Trigonal PtNi5Al2 from first principles

PtNi5Al2 was derived from AgCu5Al2 (R-3m; itself made from Cu3Al by substitution) by replacing Ag by Pt, then replacing Cu by Ni.

Structure relaxed by PBE in the program VASP. Relaxed separately: the machine-learned potential PET-OMat-S.

Computing times, on virtual CPUs of a shared server
Method | k-points | Work | Runs | Total CPU time
PBE (VASP) | 10×10×10 | 4 cells of 8 atoms, relaxed | 20 | 2.6 h
TPSS (VASP) | 10×10×10 | 2 cells of 8 atoms, fixed geometry | 10 | 90 min
PET-OMat-S | n/a | 4 cells of 8 atoms, relaxed, some with phonons and elastic constants | 75 | 0.4 min
This crystal was computed as one of a series. A total includes any relaxation, mostly from another method's geometry, and further runs for band edges, spin states, other properties or references, whose cells and meshes can differ.

A machine-learned potential finds that this structure, once disturbed, distorts and gains at least 47 meV per atom. The density of states is a broadened average over interpolated bands, and can be 20% or more from the value at the Fermi level itself. The orbitals' densities at the program's own Fermi level add up to more than the PBE density of states. Two such values in three are over 10% too low, and some by half. The properties listed below are for a state with no moment on Ni.

Formation energy (eV/atom): PBE gives −0.411, PET-OMat-S gives −0.408
Volume per atom (Å³): PBE gives 12.12, PET-OMat-S gives 12.03
Density of states at E_F (states/eV per atom): PBE gives 0.77

It has no band gap in PBE, and the states at the Fermi level are mainly Ni d.

At 0 K, PET-OMat-S finds it unstable against strain.

The crystal is trigonal (R-3m). Its primitive cell in JSON:
{"lattice_angstrom": [[4.0811, 0.0, 0.0], [-2.0406, -3.5344, 0.0], [0.0, 2.3563, -6.724]], "species": ["Al", "Al", "Ni", "Ni", "Ni", "Ni", "Ni", "Pt"], "fractional": [[0.7507, 0.5014, 0.2521], [0.2493, 0.4986, 0.7479], [0.6289, 0.2577, 0.8866], [0.3711, 0.7423, 0.1134], [0.0, 0.0, 0.0], [0.118, 0.236, 0.3541], [0.882, 0.764, 0.6459], [0.5, 0.0, 0.5]]}